Computed properties of BaSrV2S6 (P-6m2)

This crystal was built from BaSrTi2S6 (P-6m2; itself made from BaTiS3 by substitution) by replacing Ti by V.

The geometry is from PBE (VASP, 500 eV cutoff) under symmetry constraints. Values from the machine-learned potential SevenNet-l3i5 follow a separate relaxation.

Computing times, on virtual CPUs of a shared server
Method | k-points | One run
PBE (VASP) | 5×5×5 | 5.1 min on 1 CPU
SevenNet-l3i5 | n/a | 1.1 s on 1 CPU
One run is the wall time to compute the 10-atom cell from scratch, at fixed geometry with those k-points, plus any analysis of its bands, orbitals and charges, which differs between methods.

A machine-learned potential finds that this structure, once disturbed, distorts and gains at least 24 meV per atom. The density of states is a broadened average over interpolated bands, and can be 20% or more from the value at the Fermi level itself. The formation energy's elemental references include the S8 molecule. The spins were started parallel, and another order may lie lower.

The crystal is hexagonal (P-6m2). Its primitive cell in extended XYZ format, in Å:
10
Lattice="6.6518 0 0 -3.3259 5.7607 0 0 0 5.689" pbc="T T T"
S 1.682 2.869 2.845
S 1.676 0.967 0
S 3.326 3.826 0
S 3.326 0.022 2.845
S 4.976 0.967 0
S 4.97 2.869 2.845
V 3.326 1.92 4.268
V 3.326 1.92 1.421
Sr 0 0 2.845
Ba 0 3.84 0

Method | Formation energy (eV/atom) | Spin moment per atom (μB) | Volume per atom (Å³) | Density of states at E_F (states/eV per atom)
PBE | −1.313 | 0.15 | 21.80 | 0.68
SevenNet-l3i5 | −1.313 | n/a | 21.83 | n/a

It has no band gap in PBE, and the states at the Fermi level are mainly V d.

At 0 K, SevenNet-l3i5 finds it unstable, with imaginary vibration at the zone centre (down to 177i cm⁻¹).